Sc4SbTe2S2 (C2/m)

This crystal was derived from Sc4SbTe4 (C2/m) by replacing 50% of the Te by S in an ordered pattern.

Method
Structure relaxed by r2SCAN in our DFT code. Relaxed separately: the hybrid HSE06 (our DFT code), PBEsol (our DFT code) and the machine-learned potential PET-OMat-S.

Computing times, on virtual CPUs of a shared AMD EPYC server
Method | k-points | One run
r2SCAN (our DFT code) | 9×9×9 | 1.8 min on 2 CPUs
r2SCAN (VASP) | 9×9×9 | not given
PBEsol (our DFT code) | 9×9×9 | 73 s on 2 CPUs
r2SCAN+SOC (our DFT code) | 9×9×9 | 1.9 min on 8 CPUs
HSE06 (our DFT code) | 9×9×9 | 72 s on 16 CPUs
PET-OMat-S | n/a | under 1 s on 1 CPU
One run is the wall time to compute the 9-atom cell from scratch, at fixed geometry with those k-points, plus any analysis of its bands, orbitals and charges, which differs between methods.

The formation energy's elemental references include the S8 molecule. HSE06 tends to make a metal's bands too wide and its moments too large, so a GGA is often nearer to measurement. The density of states is a broadened average over interpolated bands, and can be 20% or more from the value at the Fermi level itself.

Structure
data_Sc4SbTe2S2
_symmetry_space_group_name_H-M 'C2/m'
_symmetry_Int_Tables_number 12
_cell_length_a 13.184
_cell_length_b 3.878
_cell_length_c 9.71
_cell_angle_alpha 90
_cell_angle_beta 117.75
_cell_angle_gamma 90
loop_
_atom_site_label
_atom_site_fract_x
_atom_site_fract_y
_atom_site_fract_z
Sc1 0.2081 0 0.2949
Sc2 0.3868 0 0.1007
Sb1 0 0 0
S1 0.7881 0 0.1814
Te1 0.596 0 0.4007

Properties
Property | Method and value
Formation energy (eV/atom) | r2SCAN gives −1.656, HSE06 gives −1.621, PBEsol gives −1.475, PET-OMat-S gives −1.413
Volume per atom (Å³) | r2SCAN gives 24.41, HSE06 gives 24.19, PBEsol gives 23.28, PET-OMat-S gives 24.46
Bulk modulus (GPa) | PET-OMat-S gives 55
Density of states within 0.4 eV of E_F (states/eV per atom) | r2SCAN gives 0.33, HSE06 gives 0.26, PBEsol gives 0.33

It has no band gap in r2SCAN, and the states at the Fermi level are mainly Sc d. It has none in HSE06 either.

Stability
At 0 K, PET-OMat-S finds no imaginary vibration in a supercell of 72 atoms. Its r2SCAN energy of mixing from Sc4SbTe4 and Sc4SbS4 in the C2/m structure is +9 meV/atom.